Relaxed structures: InAl2NAs2

Biaxial strain was applied to InAl2NAs2 in the (0001) plane. Positive strain is tensile. Indices refer to the conventional cell of the ordered crystal (P3m1). The atoms and the rest of the lattice relaxed, so that the only stress is the imposed one.

InAl2NAs2 (P3m1), relaxed in PBEsol+D3(BJ) (GPAW):
{"group": "P3m1", "cell": {"a": 3.818, "c": 9.308}, "sites": [["Al", "1a", 0, 0, 0.9933], ["Al", "1b", "1/3", "2/3", 0.6327], ["As", "1a", 0, 0, 0.7333], ["As", "1c", "2/3", "1/3", 0.0904], ["In", "1c", "2/3", "1/3", 0.3686], ["N", "1b", "1/3", "2/3", 0.4317]]}

InAl2NAs2 (P3m1), relaxed in vdW-DF3-opt2 (Quantum ESPRESSO):
{"group": "P3m1", "cell": {"a": 3.876, "c": 9.422}, "sites": [["Al", "1a", 0, 0, 0.9929], ["Al", "1b", "1/3", "2/3", 0.6337], ["As", "1a", 0, 0, 0.7328], ["As", "1c", "2/3", "1/3", 0.0882], ["In", "1c", "2/3", "1/3", 0.3682], ["N", "1b", "1/3", "2/3", 0.4342]]}

InAl2NAs2 (P3m1), relaxed in SCAN0 (VASP):
{"group": "P3m1", "cell": {"a": 3.826, "c": 9.277}, "sites": [["Al", "1a", 0, 0, 0.9931], ["Al", "1b", "1/3", "2/3", 0.635], ["As", "1a", 0, 0, 0.7326], ["As", "1c", "2/3", "1/3", 0.0883], ["In", "1c", "2/3", "1/3", 0.3664], ["N", "1b", "1/3", "2/3", 0.4346]]}

InAl2NAs2 (P3m1), relaxed in LDA (SIESTA):
{"group": "P3m1", "cell": {"a": 3.826, "c": 9.322}, "sites": [["Al", "1a", 0, 0, 0.993], ["Al", "1b", "1/3", "2/3", 0.6335], ["As", "1a", 0, 0, 0.7329], ["As", "1c", "2/3", "1/3", 0.0891], ["In", "1c", "2/3", "1/3", 0.3679], ["N", "1b", "1/3", "2/3", 0.4335]]}

InAl2NAs2 (P3m1), -3% biaxial strain in the (0001) plane, relaxed in r2SCAN (VASP):
{"group": "P3m1", "cell": {"a": 3.743, "c": 9.515}, "sites": [["Al", "1a", 0, 0, 0.9903], ["Al", "1b", "1/3", "2/3", 0.6319], ["As", "1a", 0, 0, 0.7355], ["As", "1c", "2/3", "1/3", 0.091], ["In", "1c", "2/3", "1/3", 0.3656], ["N", "1b", "1/3", "2/3", 0.4357]]}

InAl2NAs2 (P3m1), -3% biaxial strain in the (0001) plane, relaxed in PBEsol (Quantum ESPRESSO):
{"group": "P3m1", "cell": {"a": 3.735, "c": 9.558}, "sites": [["Al", "1a", 0, 0, 0.9905], ["Al", "1b", "1/3", "2/3", 0.6297], ["As", "1a", 0, 0, 0.736], ["As", "1c", "2/3", "1/3", 0.0931], ["In", "1c", "2/3", "1/3", 0.3668], ["N", "1b", "1/3", "2/3", 0.4339]]}

InAl2NAs2 (P3m1), -3% biaxial strain in the (0001) plane, relaxed in PBEsol+D3(BJ) (GPAW):
{"group": "P3m1", "cell": {"a": 3.703, "c": 9.494}, "sites": [["Al", "1a", 0, 0, 0.9904], ["Al", "1b", "1/3", "2/3", 0.6298], ["As", "1a", 0, 0, 0.7366], ["As", "1c", "2/3", "1/3", 0.094], ["In", "1c", "2/3", "1/3", 0.3663], ["N", "1b", "1/3", "2/3", 0.433]]}

InAl2NAs2 (P3m1), -3% biaxial strain in the (0001) plane, relaxed in vdW-DF3-opt2 (Quantum ESPRESSO):
{"group": "P3m1", "cell": {"a": 3.76, "c": 9.591}, "sites": [["Al", "1a", 0, 0, 0.9903], ["Al", "1b", "1/3", "2/3", 0.6309], ["As", "1a", 0, 0, 0.7358], ["As", "1c", "2/3", "1/3", 0.0917], ["In", "1c", "2/3", "1/3", 0.3662], ["N", "1b", "1/3", "2/3", 0.4351]]}

InAl2NAs2 (P3m1), -3% biaxial strain in the (0001) plane, relaxed in SCAN0 (VASP):
{"group": "P3m1", "cell": {"a": 3.711, "c": 9.417}, "sites": [["Al", "1a", 0, 0, 0.9904], ["Al", "1b", "1/3", "2/3", 0.633], ["As", "1a", 0, 0, 0.7351], ["As", "1c", "2/3", "1/3", 0.0913], ["In", "1c", "2/3", "1/3", 0.3646], ["N", "1b", "1/3", "2/3", 0.4356]]}

InAl2NAs2 (P3m1), -3% biaxial strain in the (0001) plane, relaxed in LDA (SIESTA):
{"group": "P3m1", "cell": {"a": 3.712, "c": 9.478}, "sites": [["Al", "1a", 0, 0, 0.9903], ["Al", "1b", "1/3", "2/3", 0.6312], ["As", "1a", 0, 0, 0.7359], ["As", "1c", "2/3", "1/3", 0.0924], ["In", "1c", "2/3", "1/3", 0.3656], ["N", "1b", "1/3", "2/3", 0.4346]]}

InAl2NAs2 (P3m1), -1.5% biaxial strain in the (0001) plane, relaxed in PBEsol+D3(BJ) (GPAW):
{"group": "P3m1", "cell": {"a": 3.761, "c": 9.392}, "sites": [["Al", "1a", 0, 0, 0.9918], ["Al", "1b", "1/3", "2/3", 0.6316], ["As", "1a", 0, 0, 0.7348], ["As", "1c", "2/3", "1/3", 0.0921], ["In", "1c", "2/3", "1/3", 0.3673], ["N", "1b", "1/3", "2/3", 0.4324]]}

InAl2NAs2 (P3m1), -1.5% biaxial strain in the (0001) plane, relaxed in vdW-DF3-opt2 (Quantum ESPRESSO):
{"group": "P3m1", "cell": {"a": 3.818, "c": 9.496}, "sites": [["Al", "1a", 0, 0, 0.9916], ["Al", "1b", "1/3", "2/3", 0.6327], ["As", "1a", 0, 0, 0.7341], ["As", "1c", "2/3", "1/3", 0.0898], ["In", "1c", "2/3", "1/3", 0.3671], ["N", "1b", "1/3", "2/3", 0.4347]]}

InAl2NAs2 (P3m1), -1.5% biaxial strain in the (0001) plane, relaxed in SCAN0 (VASP):
{"group": "P3m1", "cell": {"a": 3.768, "c": 9.345}, "sites": [["Al", "1a", 0, 0, 0.9917], ["Al", "1b", "1/3", "2/3", 0.634], ["As", "1a", 0, 0, 0.7338], ["As", "1c", "2/3", "1/3", 0.0897], ["In", "1c", "2/3", "1/3", 0.3657], ["N", "1b", "1/3", "2/3", 0.4351]]}

InAl2NAs2 (P3m1), -1.5% biaxial strain in the (0001) plane, relaxed in LDA (SIESTA):
{"group": "P3m1", "cell": {"a": 3.769, "c": 9.396}, "sites": [["Al", "1a", 0, 0, 0.9917], ["Al", "1b", "1/3", "2/3", 0.6325], ["As", "1a", 0, 0, 0.7343], ["As", "1c", "2/3", "1/3", 0.0907], ["In", "1c", "2/3", "1/3", 0.3668], ["N", "1b", "1/3", "2/3", 0.434]]}

InAl2NAs2 (P3m1), +1.5% biaxial strain in the (0001) plane, relaxed in r2SCAN (VASP):
{"group": "P3m1", "cell": {"a": 3.917, "c": 9.3}, "sites": [["Al", "1a", 0, 0, 0.9941], ["Al", "1b", "1/3", "2/3", 0.6347], ["As", "1a", 0, 0, 0.7316], ["As", "1c", "2/3", "1/3", 0.0865], ["In", "1c", "2/3", "1/3", 0.369], ["N", "1b", "1/3", "2/3", 0.4341]]}

InAl2NAs2 (P3m1), +1.5% biaxial strain in the (0001) plane, relaxed in PBEsol (Quantum ESPRESSO):
{"group": "P3m1", "cell": {"a": 3.908, "c": 9.299}, "sites": [["Al", "1a", 0, 0, 0.9944], ["Al", "1b", "1/3", "2/3", 0.6338], ["As", "1a", 0, 0, 0.7315], ["As", "1c", "2/3", "1/3", 0.0879], ["In", "1c", "2/3", "1/3", 0.3699], ["N", "1b", "1/3", "2/3", 0.4325]]}

InAl2NAs2 (P3m1), +1.5% biaxial strain in the (0001) plane, relaxed in PBEsol+D3(BJ) (GPAW):
{"group": "P3m1", "cell": {"a": 3.875, "c": 9.229}, "sites": [["Al", "1a", 0, 0, 0.9947], ["Al", "1b", "1/3", "2/3", 0.6338], ["As", "1a", 0, 0, 0.7319], ["As", "1c", "2/3", "1/3", 0.0887], ["In", "1c", "2/3", "1/3", 0.3698], ["N", "1b", "1/3", "2/3", 0.4312]]}

InAl2NAs2 (P3m1), +1.5% biaxial strain in the (0001) plane, relaxed in vdW-DF3-opt2 (Quantum ESPRESSO):
{"group": "P3m1", "cell": {"a": 3.934, "c": 9.352}, "sites": [["Al", "1a", 0, 0, 0.9941], ["Al", "1b", "1/3", "2/3", 0.6347], ["As", "1a", 0, 0, 0.7315], ["As", "1c", "2/3", "1/3", 0.0867], ["In", "1c", "2/3", "1/3", 0.3692], ["N", "1b", "1/3", "2/3", 0.4338]]}

InAl2NAs2 (P3m1), +1.5% biaxial strain in the (0001) plane, relaxed in SCAN0 (VASP):
{"group": "P3m1", "cell": {"a": 3.883, "c": 9.205}, "sites": [["Al", "1a", 0, 0, 0.9942], ["Al", "1b", "1/3", "2/3", 0.6357], ["As", "1a", 0, 0, 0.7309], ["As", "1c", "2/3", "1/3", 0.0869], ["In", "1c", "2/3", "1/3", 0.3682], ["N", "1b", "1/3", "2/3", 0.4341]]}

InAl2NAs2 (P3m1), +1.5% biaxial strain in the (0001) plane, relaxed in LDA (SIESTA):
{"group": "P3m1", "cell": {"a": 3.884, "c": 9.249}, "sites": [["Al", "1a", 0, 0, 0.9943], ["Al", "1b", "1/3", "2/3", 0.6346], ["As", "1a", 0, 0, 0.7316], ["As", "1c", "2/3", "1/3", 0.0875], ["In", "1c", "2/3", "1/3", 0.369], ["N", "1b", "1/3", "2/3", 0.433]]}

InAl2NAs2 (P3m1), +3% biaxial strain in the (0001) plane, relaxed in r2SCAN (VASP):
{"group": "P3m1", "cell": {"a": 3.974, "c": 9.235}, "sites": [["Al", "1a", 0, 0, 0.9953], ["Al", "1b", "1/3", "2/3", 0.6355], ["As", "1a", 0, 0, 0.7304], ["As", "1c", "2/3", "1/3", 0.0851], ["In", "1c", "2/3", "1/3", 0.3699], ["N", "1b", "1/3", "2/3", 0.4337]]}

InAl2NAs2 (P3m1), +3% biaxial strain in the (0001) plane, relaxed in PBEsol (Quantum ESPRESSO):
{"group": "P3m1", "cell": {"a": 3.966, "c": 9.228}, "sites": [["Al", "1a", 0, 0, 0.9957], ["Al", "1b", "1/3", "2/3", 0.6348], ["As", "1a", 0, 0, 0.7302], ["As", "1c", "2/3", "1/3", 0.0863], ["In", "1c", "2/3", "1/3", 0.3709], ["N", "1b", "1/3", "2/3", 0.4321]]}

InAl2NAs2 (P3m1), +3% biaxial strain in the (0001) plane, relaxed in PBEsol+D3(BJ) (GPAW):
{"group": "P3m1", "cell": {"a": 3.932, "c": 9.153}, "sites": [["Al", "1a", 0, 0, 0.9961], ["Al", "1b", "1/3", "2/3", 0.6348], ["As", "1a", 0, 0, 0.7305], ["As", "1c", "2/3", "1/3", 0.087], ["In", "1c", "2/3", "1/3", 0.371], ["N", "1b", "1/3", "2/3", 0.4306]]}

InAl2NAs2 (P3m1), +3% biaxial strain in the (0001) plane, relaxed in vdW-DF3-opt2 (Quantum ESPRESSO):
{"group": "P3m1", "cell": {"a": 3.992, "c": 9.284}, "sites": [["Al", "1a", 0, 0, 0.9953], ["Al", "1b", "1/3", "2/3", 0.6356], ["As", "1a", 0, 0, 0.7303], ["As", "1c", "2/3", "1/3", 0.0852], ["In", "1c", "2/3", "1/3", 0.3702], ["N", "1b", "1/3", "2/3", 0.4334]]}

InAl2NAs2 (P3m1), +3% biaxial strain in the (0001) plane, relaxed in SCAN0 (VASP):
{"group": "P3m1", "cell": {"a": 3.941, "c": 9.14}, "sites": [["Al", "1a", 0, 0, 0.9953], ["Al", "1b", "1/3", "2/3", 0.6364], ["As", "1a", 0, 0, 0.7297], ["As", "1c", "2/3", "1/3", 0.0855], ["In", "1c", "2/3", "1/3", 0.3694], ["N", "1b", "1/3", "2/3", 0.4337]]}

InAl2NAs2 (P3m1), +3% biaxial strain in the (0001) plane, relaxed in LDA (SIESTA):
{"group": "P3m1", "cell": {"a": 3.941, "c": 9.179}, "sites": [["Al", "1a", 0, 0, 0.9956], ["Al", "1b", "1/3", "2/3", 0.6356], ["As", "1a", 0, 0, 0.7303], ["As", "1c", "2/3", "1/3", 0.0859], ["In", "1c", "2/3", "1/3", 0.37], ["N", "1b", "1/3", "2/3", 0.4326]]}

InAl2NAs2 (P3m1), +3% biaxial strain in the (0001) plane, other dimensions held, relaxed in r2SCAN (VASP):
{"group": "P3m1", "cell": {"a": 3.974, "c": 9.369}, "sites": [["Al", "1a", 0, 0, 0.9944], ["Al", "1b", "1/3", "2/3", 0.6348], ["As", "1a", 0, 0, 0.731], ["As", "1c", "2/3", "1/3", 0.0857], ["In", "1c", "2/3", "1/3", 0.3692], ["N", "1b", "1/3", "2/3", 0.435]]}

InAl2NAs2 (P3m1), +3% biaxial strain in the (0001) plane, other dimensions held, relaxed in PBEsol (Quantum ESPRESSO):
{"group": "P3m1", "cell": {"a": 3.966, "c": 9.374}, "sites": [["Al", "1a", 0, 0, 0.9945], ["Al", "1b", "1/3", "2/3", 0.6341], ["As", "1a", 0, 0, 0.7309], ["As", "1c", "2/3", "1/3", 0.0869], ["In", "1c", "2/3", "1/3", 0.37], ["N", "1b", "1/3", "2/3", 0.4336]]}

InAl2NAs2 (P3m1), +3% biaxial strain in the (0001) plane, other dimensions held, relaxed in PBEsol+D3(BJ) (GPAW):
{"group": "P3m1", "cell": {"a": 3.932, "c": 9.308}, "sites": [["Al", "1a", 0, 0, 0.9948], ["Al", "1b", "1/3", "2/3", 0.6341], ["As", "1a", 0, 0, 0.7312], ["As", "1c", "2/3", "1/3", 0.0877], ["In", "1c", "2/3", "1/3", 0.3699], ["N", "1b", "1/3", "2/3", 0.4323]]}

InAl2NAs2 (P3m1), +3% biaxial strain in the (0001) plane, other dimensions held, relaxed in vdW-DF3-opt2 (Quantum ESPRESSO):
{"group": "P3m1", "cell": {"a": 3.992, "c": 9.422}, "sites": [["Al", "1a", 0, 0, 0.9942], ["Al", "1b", "1/3", "2/3", 0.6349], ["As", "1a", 0, 0, 0.7309], ["As", "1c", "2/3", "1/3", 0.0857], ["In", "1c", "2/3", "1/3", 0.3694], ["N", "1b", "1/3", "2/3", 0.4349]]}

InAl2NAs2 (P3m1), +3% biaxial strain in the (0001) plane, other dimensions held, relaxed in SCAN0 (VASP):
{"group": "P3m1", "cell": {"a": 3.941, "c": 9.277}, "sites": [["Al", "1a", 0, 0, 0.9942], ["Al", "1b", "1/3", "2/3", 0.6357], ["As", "1a", 0, 0, 0.7302], ["As", "1c", "2/3", "1/3", 0.0862], ["In", "1c", "2/3", "1/3", 0.3685], ["N", "1b", "1/3", "2/3", 0.435]]}

InAl2NAs2 (P3m1), +3% biaxial strain in the (0001) plane, other dimensions held, relaxed in LDA (SIESTA):
{"group": "P3m1", "cell": {"a": 3.941, "c": 9.322}, "sites": [["Al", "1a", 0, 0, 0.9945], ["Al", "1b", "1/3", "2/3", 0.6348], ["As", "1a", 0, 0, 0.7309], ["As", "1c", "2/3", "1/3", 0.0866], ["In", "1c", "2/3", "1/3", 0.3692], ["N", "1b", "1/3", "2/3", 0.4339]]}
